Relaxed structures: La4RuCu3

In La4RuCu3, one Cu atom in 12 (next to 7 La and 2 Ru) was replaced by Zn or Au. All runs used one cell of 32 atoms, in which the atoms and the lattice relaxed.

Zn substituting for Cu (next to 7 La and 2 Ru) in La4RuCu3 (Pmm2), 1 in 12, relaxed in r2SCAN:
{"group": "Fmm2", "cell": {"a": 9.336, "b": 16.252, "c": 20.959}, "sites": [["Cu", "4a", 0, 0, 0.454], ["Cu", "8c", 0, 0.1235, 0.7025], ["Cu", "8c", 0, 0.1242, 0.2046], ["Cu", "8c", 0, 0.2482, 0.9511], ["Cu", "16e", 0.2494, 0.1246, 0.642], ["La", "4a", 0, 0, 0.1078], ["La", "4a", 0, 0, 0.6038], ["La", "8b", 0.25, 0.25, 0.2497], ["La", "8c", 0, 0.126, 0.3492], ["La", "8c", 0, 0.1268, 0.8469], ["La", "8c", 0, 0.2486, 0.1022], ["La", "8d", 0.2499, 0, 0.2533], ["La", "16e", 0.2465, 0.1262, 0.4808], ["Ru", "8b", 0.25, 0.25, 0.3665], ["Ru", "8d", 0.2473, 0, 0.8851], ["Zn", "4a", 0, 0, 0.9538]]}

Zn substituting for Cu (next to 7 La and 2 Ru) in La4RuCu3 (Pmm2), 1 in 12, relaxed in PBEsol:
{"group": "Fmm2", "cell": {"a": 9.024, "b": 15.898, "c": 21.055}, "sites": [["Cu", "4a", 0, 0, 0.4548], ["Cu", "8c", 0, 0.1238, 0.7029], ["Cu", "8c", 0, 0.1249, 0.2046], ["Cu", "8c", 0, 0.247, 0.9507], ["Cu", "16e", 0.2496, 0.1251, 0.6416], ["La", "4a", 0, 0, 0.1058], ["La", "4a", 0, 0, 0.6021], ["La", "8b", 0.25, 0.25, 0.2484], ["La", "8c", 0, 0.1257, 0.8477], ["La", "8c", 0, 0.1259, 0.3498], ["La", "8c", 0, 0.2489, 0.1002], ["La", "8d", 0.2493, 0, 0.2512], ["La", "16e", 0.2453, 0.127, 0.483], ["Ru", "8b", 0.25, 0.25, 0.3677], ["Ru", "8d", 0.2479, 0, 0.8851], ["Zn", "4a", 0, 0, 0.9554]]}

Zn substituting for Cu (next to 7 La and 2 Ru) in La4RuCu3 (Pmm2), 1 in 12, relaxed in HSE06:
{"group": "Fmm2", "cell": {"a": 9.546, "b": 16.237, "c": 20.944}, "sites": [["Cu", "4a", 0, 0, 0.9526], ["Cu", "8c", 0, 0.1245, 0.2035], ["Cu", "8c", 0, 0.1254, 0.7058], ["Cu", "8c", 0, 0.2486, 0.4524], ["Cu", "16e", 0.2496, 0.1246, 0.1421], ["La", "4a", 0, 0, 0.1033], ["La", "4a", 0, 0, 0.6076], ["La", "8b", 0.25, 0.25, 0.2523], ["La", "8c", 0, 0.1261, 0.8501], ["La", "8c", 0, 0.1275, 0.3473], ["La", "8c", 0, 0.249, 0.6032], ["La", "8d", 0.2497, 0, 0.2556], ["La", "16e", 0.2471, 0.1258, 0.9805], ["Ru", "8b", 0.25, 0.25, 0.3678], ["Ru", "8d", 0.2465, 0, 0.3755], ["Zn", "4a", 0, 0, 0.4526]]}

Au substituting for Cu (next to 7 La and 2 Ru) in La4RuCu3 (Pmm2), 1 in 12, relaxed in r2SCAN:
{"group": "Fmm2", "cell": {"a": 9.317, "b": 16.132, "c": 21.212}, "sites": [["Au", "4a", 0, 0, 0.4601], ["Cu", "4a", 0, 0, 0.9523], ["Cu", "8c", 0, 0.1276, 0.2036], ["Cu", "8c", 0, 0.1288, 0.7043], ["Cu", "8c", 0, 0.2495, 0.4544], ["Cu", "16e", 0.2495, 0.1262, 0.1417], ["La", "4a", 0, 0, 0.104], ["La", "4a", 0, 0, 0.6067], ["La", "8b", 0.25, 0.25, 0.2525], ["La", "8c", 0, 0.1249, 0.8488], ["La", "8c", 0, 0.1255, 0.3487], ["La", "8c", 0, 0.2499, 0.6041], ["La", "8d", 0.2494, 0, 0.7502], ["La", "16e", 0.2463, 0.1269, 0.9807], ["Ru", "8b", 0.25, 0.25, 0.3798], ["Ru", "8d", 0.2466, 0, 0.8639]]}

Au substituting for Cu (next to 7 La and 2 Ru) in La4RuCu3 (Pmm2), 1 in 12, relaxed in PBEsol:
{"group": "Fmm2", "cell": {"a": 9.044, "b": 15.803, "c": 21.223}, "sites": [["Au", "4a", 0, 0, 0.0409], ["Cu", "4a", 0, 0, 0.549], ["Cu", "8c", 0, 0.1274, 0.2964], ["Cu", "8c", 0, 0.1286, 0.7955], ["Cu", "8c", 0, 0.2483, 0.045], ["Cu", "16e", 0.2495, 0.1261, 0.3585], ["La", "4a", 0, 0, 0.3978], ["La", "4a", 0, 0, 0.8949], ["La", "8b", 0.25, 0.25, 0.2491], ["La", "8c", 0, 0.1255, 0.151], ["La", "8c", 0, 0.1256, 0.6509], ["La", "8c", 0, 0.2497, 0.8978], ["La", "8d", 0.2493, 0, 0.7512], ["La", "16e", 0.2448, 0.1266, 0.5173], ["Ru", "8b", 0.25, 0.25, 0.1182], ["Ru", "8d", 0.2465, 0, 0.6354]]}

Au substituting for Cu (next to 7 La and 2 Ru) in La4RuCu3 (Pmm2), 1 in 12, relaxed in HSE06:
{"group": "Fmm2", "cell": {"a": 9.516, "b": 16.114, "c": 21.216}, "sites": [["Au", "4a", 0, 0, 0.5402], ["Cu", "4a", 0, 0, 0.0464], ["Cu", "8c", 0, 0.1259, 0.7953], ["Cu", "8c", 0, 0.1271, 0.2948], ["Cu", "8c", 0, 0.2496, 0.0466], ["Cu", "16e", 0.2497, 0.1262, 0.8583], ["La", "4a", 0, 0, 0.3938], ["La", "4a", 0, 0, 0.8957], ["La", "8b", 0.25, 0.25, 0.2456], ["La", "8c", 0, 0.1245, 0.1505], ["La", "8c", 0, 0.1253, 0.6507], ["La", "8c", 0, 0.2498, 0.8958], ["La", "8d", 0.2492, 0, 0.2472], ["La", "16e", 0.2482, 0.1262, 0.019], ["Ru", "8b", 0.25, 0.25, 0.1298], ["Ru", "8d", 0.247, 0, 0.1347]]}
